Relaxed structures: CdHg6Se2Te5

In CdHg6Se2Te5, every Hg atom was replaced by Mg, Zn or Pb. Each began in the structure of CdHg6Se2Te5, and the atoms and the lattice relaxed within its symmetry.

CdHg6Se2Te5 (R3m), relaxed in LDA (CP2K):
{"group": "R3m", "cell": {"a": 4.501, "c": 77.06}, "sites": [["Cd", "3a", 0, 0, 0.2874], ["Hg", "3a", 0, 0, 0.003], ["Hg", "3a", 0, 0, 0.1396], ["Hg", "3a", 0, 0, 0.4292], ["Hg", "3a", 0, 0, 0.5717], ["Hg", "3a", 0, 0, 0.7133], ["Hg", "3a", 0, 0, 0.8558], ["Se", "3a", 0, 0, 0.0372], ["Se", "3a", 0, 0, 0.4634], ["Te", "3a", 0, 0, 0.1761], ["Te", "3a", 0, 0, 0.3235], ["Te", "3a", 0, 0, 0.6079], ["Te", "3a", 0, 0, 0.7498], ["Te", "3a", 0, 0, 0.892]]}

CdMg6Se2Te5 (R3m), relaxed in LDA (CP2K):
{"group": "R3m", "cell": {"a": 4.445, "c": 76.141}, "sites": [["Cd", "3a", 0, 0, 0.7121], ["Mg", "3a", 0, 0, 0.1449], ["Mg", "3a", 0, 0, 0.2867], ["Mg", "3a", 0, 0, 0.4287], ["Mg", "3a", 0, 0, 0.5704], ["Mg", "3a", 0, 0, 0.8612], ["Mg", "3a", 0, 0, 0.996], ["Se", "3a", 0, 0, 0.5368], ["Se", "3a", 0, 0, 0.9623], ["Te", "3a", 0, 0, 0.1084], ["Te", "3a", 0, 0, 0.2501], ["Te", "3a", 0, 0, 0.3922], ["Te", "3a", 0, 0, 0.6755], ["Te", "3a", 0, 0, 0.8246]]}

CdZn6Se2Te5 (R3m), relaxed in LDA (CP2K):
{"group": "R3m", "cell": {"a": 4.215, "c": 72.517}, "sites": [["Cd", "3a", 0, 0, 0.7117], ["Se", "3a", 0, 0, 0.5368], ["Se", "3a", 0, 0, 0.9612], ["Te", "3a", 0, 0, 0.1099], ["Te", "3a", 0, 0, 0.2492], ["Te", "3a", 0, 0, 0.3952], ["Te", "3a", 0, 0, 0.6736], ["Te", "3a", 0, 0, 0.8248], ["Zn", "3a", 0, 0, 0.1458], ["Zn", "3a", 0, 0, 0.2852], ["Zn", "3a", 0, 0, 0.4309], ["Zn", "3a", 0, 0, 0.5702], ["Zn", "3a", 0, 0, 0.8608], ["Zn", "3a", 0, 0, 0.9946]]}

CdPb6Se2Te5 (R3m), unstable to distortion according to a learned potential, relaxed in LDA (CP2K):
{"group": "R3m", "cell": {"a": 4.333, "c": 99.709}, "sites": [["Cd", "3a", 0, 0, 0.2885], ["Pb", "3a", 0, 0, 0.0003], ["Pb", "3a", 0, 0, 0.1422], ["Pb", "3a", 0, 0, 0.4299], ["Pb", "3a", 0, 0, 0.5766], ["Pb", "3a", 0, 0, 0.7128], ["Pb", "3a", 0, 0, 0.8593], ["Se", "3a", 0, 0, 0.0328], ["Se", "3a", 0, 0, 0.4622], ["Te", "3a", 0, 0, 0.1763], ["Te", "3a", 0, 0, 0.3175], ["Te", "3a", 0, 0, 0.6111], ["Te", "3a", 0, 0, 0.7469], ["Te", "3a", 0, 0, 0.8936]]}

CdPb6Se2Te5 (R3m), held on the lattice of CdHg6Se2Te5, relaxed in PBE (VASP):
{"group": "R3m", "cell": {"a": 4.631, "c": 79.241}, "sites": [["Cd", "3a", 0, 0, 0.2899], ["Pb", "3a", 0, 0, 0.0103], ["Pb", "3a", 0, 0, 0.1253], ["Pb", "3a", 0, 0, 0.4306], ["Pb", "3a", 0, 0, 0.5745], ["Pb", "3a", 0, 0, 0.7052], ["Pb", "3a", 0, 0, 0.8502], ["Se", "3a", 0, 0, 0.0518], ["Se", "3a", 0, 0, 0.4715], ["Te", "3a", 0, 0, 0.1657], ["Te", "3a", 0, 0, 0.3253], ["Te", "3a", 0, 0, 0.6145], ["Te", "3a", 0, 0, 0.7455], ["Te", "3a", 0, 0, 0.8898]]}

CdPb6Se2Te5 (R3m), held on the lattice of CdHg6Se2Te5, relaxed in LDA (CP2K):
{"group": "R3m", "cell": {"a": 4.501, "c": 77.066}, "sites": [["Cd", "3a", 0, 0, 0.2898], ["Pb", "3a", 0, 0, 0.0104], ["Pb", "3a", 0, 0, 0.1248], ["Pb", "3a", 0, 0, 0.4308], ["Pb", "3a", 0, 0, 0.5745], ["Pb", "3a", 0, 0, 0.7046], ["Pb", "3a", 0, 0, 0.8506], ["Se", "3a", 0, 0, 0.0521], ["Se", "3a", 0, 0, 0.4724], ["Te", "3a", 0, 0, 0.1659], ["Te", "3a", 0, 0, 0.3252], ["Te", "3a", 0, 0, 0.6139], ["Te", "3a", 0, 0, 0.7454], ["Te", "3a", 0, 0, 0.8896]]}
